Relaxed structures: Hf5ZrTiN7

The amount of Bi in Hf5ZrTiN7 was varied, by putting it in place of one Hf atom (site 5 of 5) in cells of 42 and 14 atoms. In each cell the atoms and the lattice relaxed.

Hf5ZrTiN7 (R3m), relaxed in r2SCAN:
{"group": "R3m", "cell": {"a": 3.183, "c": 54.455}, "sites": [["Hf", "3a", 0, 0, 0.1427], ["Hf", "3a", 0, 0, 0.2876], ["Hf", "3a", 0, 0, 0.4278], ["Hf", "3a", 0, 0, 0.5723], ["Hf", "3a", 0, 0, 0.8576], ["N", "3a", 0, 0, 0.071], ["N", "3a", 0, 0, 0.215], ["N", "3a", 0, 0, 0.3544], ["N", "3a", 0, 0, 0.5002], ["N", "3a", 0, 0, 0.644], ["N", "3a", 0, 0, 0.7852], ["N", "3a", 0, 0, 0.9301], ["Ti", "3a", 0, 0, 0.0001], ["Zr", "3a", 0, 0, 0.712]]}

Bi substituting for Hf (site 5 of 5) in Hf5ZrTiN7 (R3m), 6.67% Bi, relaxed in PBE:
42
Lattice="-0.0006 -5.5891 -0.0005 4.84 2.7951 -0.0005 -1.6158 0.9329 18.3208" pbc="T T T"
N -0.003 -3.97 1.219
N 3.011 -3.602 1.223
N 1.823 -0.808 1.219
Bi -0.001 -1.863 2.225
Hf 3.223 -1.861 2.612
Hf 1.61 0.934 2.613
N 1.649 -2.815 3.961
N -0.003 0.046 3.96
N 3.185 -0.02 3.959
Hf -0.002 -3.683 5.26
Hf 1.575 -0.951 5.26
Hf 3.26 1.844 5.261
N -0.001 -1.862 6.6
N 3.224 -1.86 6.557
N 1.61 0.933 6.558
Hf 1.604 -2.789 7.868
Hf -0.002 -0.005 7.867
Hf 3.23 0.005 7.867
N -0.002 -3.729 9.18
N 1.615 -0.928 9.18
N 3.222 1.866 9.179
Hf -0.001 -1.863 10.501
Hf 3.225 -1.861 10.492
Hf 1.612 0.932 10.492
N 1.614 -2.795 11.808
N -0.002 0.002 11.808
N 3.224 0.002 11.807
Hf -0.001 -3.726 13.108
Hf 1.613 -0.93 13.108
Hf 3.225 1.865 13.104
N -0.008 -1.859 14.389
N 3.226 -1.871 14.39
N 1.62 0.936 14.39
Zr 1.614 -2.795 15.786
Zr 0 0.001 15.785
Zr 3.225 0 15.784
N 0 -3.724 17.081
N 1.612 -0.933 17.081
N 3.228 1.863 17.13
Ti 0.07 -1.904 18.174
Ti 3.23 -1.778 18.176
Ti 1.542 0.886 18.176

Bi substituting for Hf (site 5 of 5) in Hf5ZrTiN7 (R3m), 6.67% Bi, relaxed in r2SCAN:
42
Lattice="-0.0005 -5.5671 -0.0002 4.821 2.784 -0.0002 -1.6081 0.9285 18.2415" pbc="T T T"
N -0.002 -3.973 1.234
N 2.984 -3.579 1.237
N 1.833 -0.796 1.234
Bi -0.001 -1.855 2.175
Hf 3.211 -1.854 2.611
Hf 1.605 0.929 2.611
N 1.649 -2.808 3.948
N 3.167 -0.025 3.948
N -0.002 0.053 3.948
Hf -0.002 -3.663 5.244
Hf 1.564 -0.951 5.244
Hf 3.253 1.834 5.245
N 3.212 -1.853 6.531
N 1.604 0.928 6.532
N -0.001 -1.855 6.574
Hf 1.595 -2.777 7.831
Hf -0.001 -0.009 7.831
Hf 3.221 0.006 7.83
N -0.001 -3.715 9.138
N 1.61 -0.925 9.138
N 3.209 1.859 9.136
Hf 3.214 -1.855 10.444
Hf 1.606 0.928 10.445
Hf 0 -1.856 10.457
N 1.61 -2.785 11.753
N -0.002 0.002 11.753
N 3.211 0.001 11.752
Hf -0.001 -3.712 13.044
Hf 1.607 -0.927 13.044
Hf 3.213 1.856 13.038
N -0.007 -1.852 14.316
N 3.214 -1.864 14.316
N 1.615 0.932 14.316
Zr 1.608 -2.784 15.718
Zr 0.001 0.002 15.718
Zr 3.213 -0.001 15.717
N 0.001 -3.71 17.009
N 1.606 -0.93 17.009
N 3.216 1.855 17.063
Ti 0.074 -1.898 18.096
Ti 3.217 -1.77 18.098
Ti 1.534 0.883 18.098
